Relaxed structures: GeSi4C5

In GeSi4C5, every Ge atom was replaced by Ti, Hf or Ta. Each began in the structure of GeSi4C5, and the atoms and the lattice relaxed within its symmetry.

GeSi4C5 (Cm), relaxed in PBEsol:
{"group": "Cm", "cell": {"a": 10.284, "b": 2.989, "c": 8.036, "beta": 116.66}, "sites": [["C", "2a", 0.0047, 0, 0.2875], ["C", "2a", 0.1036, 0.5, 0.3785], ["C", "2a", 0.1952, 0, 0.82], ["C", "2a", 0.2662, 0.5, 0.3913], ["C", "2a", 0.3327, 0.5, 0.228], ["Ge", "2a", 0.1095, 0.5, 0.6466], ["Si", "2a", 0.0155, 0, 0.0599], ["Si", "2a", 0.2385, 0, 0.0737], ["Si", "2a", 0.3586, 0, 0.5364], ["Si", "2a", 0.3755, 0, 0.8281]]}

GeSi4C5 (Cm), relaxed in HSE06:
{"group": "Cm", "cell": {"a": 10.381, "b": 3.068, "c": 7.903, "beta": 117.6}, "sites": [["C", "2a", 0.0038, 0, 0.2846], ["C", "2a", 0.1048, 0.5, 0.384], ["C", "2a", 0.1948, 0, 0.8132], ["C", "2a", 0.2682, 0.5, 0.3972], ["C", "2a", 0.3314, 0.5, 0.2231], ["Ge", "2a", 0.1078, 0.5, 0.6457], ["Si", "2a", 0.0141, 0, 0.0546], ["Si", "2a", 0.236, 0, 0.0719], ["Si", "2a", 0.3601, 0, 0.5389], ["Si", "2a", 0.3789, 0, 0.8368]]}

TiSi4C5 (Cm), unstable to distortion according to a learned potential, relaxed in HSE06:
{"group": "Cm", "cell": {"a": 10.021, "b": 3.004, "c": 8.063, "beta": 114.55}, "sites": [["C", "2a", 0.0924, 0.5, 0.3613], ["C", "2a", 0.1924, 0, 0.8335], ["C", "2a", 0.2563, 0.5, 0.3946], ["C", "2a", 0.33, 0.5, 0.2281], ["C", "2a", 0.4984, 0.5, 0.2823], ["Si", "2a", 0.0118, 0, 0.0575], ["Si", "2a", 0.241, 0, 0.0814], ["Si", "2a", 0.3586, 0, 0.5315], ["Si", "2a", 0.3758, 0, 0.831], ["Ti", "2a", 0.1433, 0.5, 0.649]]}

HfSi4C5 (Cm), unstable to distortion according to a learned potential, relaxed in PBEsol:
{"group": "Cm", "cell": {"a": 9.911, "b": 2.977, "c": 8.209, "beta": 111.81}, "sites": [["C", "2a", 0.0019, 0, 0.7065], ["C", "2a", 0.1676, 0, 0.766], ["C", "2a", 0.2519, 0, 0.613], ["C", "2a", 0.2976, 0.5, 0.1513], ["C", "2a", 0.4136, 0, 0.6634], ["Hf", "2a", 0.3585, 0, 0.36], ["Si", "2a", 0.1171, 0.5, 0.1686], ["Si", "2a", 0.1542, 0.5, 0.4721], ["Si", "2a", 0.2522, 0.5, 0.9127], ["Si", "2a", 0.4853, 0.5, 0.9365]]}

HfSi4C5 (Cm), unstable to distortion according to a learned potential, relaxed in HSE06:
{"group": "Cm", "cell": {"a": 10.064, "b": 3.021, "c": 8.2, "beta": 113.07}, "sites": [["C", "2a", 0.0039, 0, 0.7186], ["C", "2a", 0.1679, 0, 0.7709], ["C", "2a", 0.2512, 0, 0.609], ["C", "2a", 0.2963, 0.5, 0.1501], ["C", "2a", 0.4129, 0, 0.6567], ["Hf", "2a", 0.3579, 0, 0.3576], ["Si", "2a", 0.1188, 0.5, 0.1639], ["Si", "2a", 0.1527, 0.5, 0.4722], ["Si", "2a", 0.2544, 0.5, 0.912], ["Si", "2a", 0.4842, 0.5, 0.9393]]}

TaSi4C5 (Cm), relaxed in PBEsol:
{"group": "Cm", "cell": {"a": 9.651, "b": 2.915, "c": 8.296, "beta": 110.35}, "sites": [["C", "2a", 0.0005, 0, 0.712], ["C", "2a", 0.1697, 0, 0.7654], ["C", "2a", 0.2484, 0, 0.6148], ["C", "2a", 0.3019, 0.5, 0.1559], ["C", "2a", 0.4131, 0, 0.6449], ["Si", "2a", 0.1143, 0.5, 0.1756], ["Si", "2a", 0.1546, 0.5, 0.4723], ["Si", "2a", 0.2507, 0.5, 0.9151], ["Si", "2a", 0.4884, 0.5, 0.9398], ["Ta", "2a", 0.3585, 0, 0.3543]]}

TaSi4C5 (Cm), relaxed in HSE06:
{"group": "Cm", "cell": {"a": 9.815, "b": 2.945, "c": 8.259, "beta": 111.81}, "sites": [["C", "2a", 0.0007, 0, 0.717], ["C", "2a", 0.1691, 0, 0.768], ["C", "2a", 0.245, 0, 0.6131], ["C", "2a", 0.3024, 0.5, 0.1558], ["C", "2a", 0.4105, 0, 0.6439], ["Si", "2a", 0.1198, 0.5, 0.1718], ["Si", "2a", 0.1551, 0.5, 0.4709], ["Si", "2a", 0.2531, 0.5, 0.9137], ["Si", "2a", 0.4864, 0.5, 0.9397], ["Ta", "2a", 0.3579, 0, 0.356]]}

HfSi4C5 (Cm), held on the lattice of GeSi4C5, relaxed in PBEsol:
{"group": "Cm", "cell": {"a": 10.284, "b": 2.99, "c": 8.036, "beta": 116.66}, "sites": [["C", "2a", 0.1656, 0, 0.7623], ["C", "2a", 0.2468, 0, 0.6144], ["C", "2a", 0.3065, 0.5, 0.1662], ["C", "2a", 0.4131, 0, 0.7048], ["C", "2a", 0.498, 0.5, 0.6602], ["Hf", "2a", 0.3633, 0, 0.3924], ["Si", "2a", 0.1257, 0.5, 0.1585], ["Si", "2a", 0.1471, 0.5, 0.462], ["Si", "2a", 0.2576, 0.5, 0.9202], ["Si", "2a", 0.4763, 0.5, 0.909]]}

HfSi4C5 (Cm), held on the lattice of GeSi4C5, relaxed in HSE06:
{"group": "Cm", "cell": {"a": 10.38, "b": 3.068, "c": 7.904, "beta": 117.59}, "sites": [["C", "2a", 0.0019, 0, 0.3285], ["C", "2a", 0.0876, 0.5, 0.296], ["C", "2a", 0.1926, 0, 0.832], ["C", "2a", 0.2556, 0.5, 0.391], ["C", "2a", 0.3335, 0.5, 0.2338], ["Hf", "2a", 0.1348, 0.5, 0.6074], ["Si", "2a", 0.0249, 0, 0.0928], ["Si", "2a", 0.2393, 0, 0.0806], ["Si", "2a", 0.3559, 0, 0.5397], ["Si", "2a", 0.3739, 0, 0.8482]]}
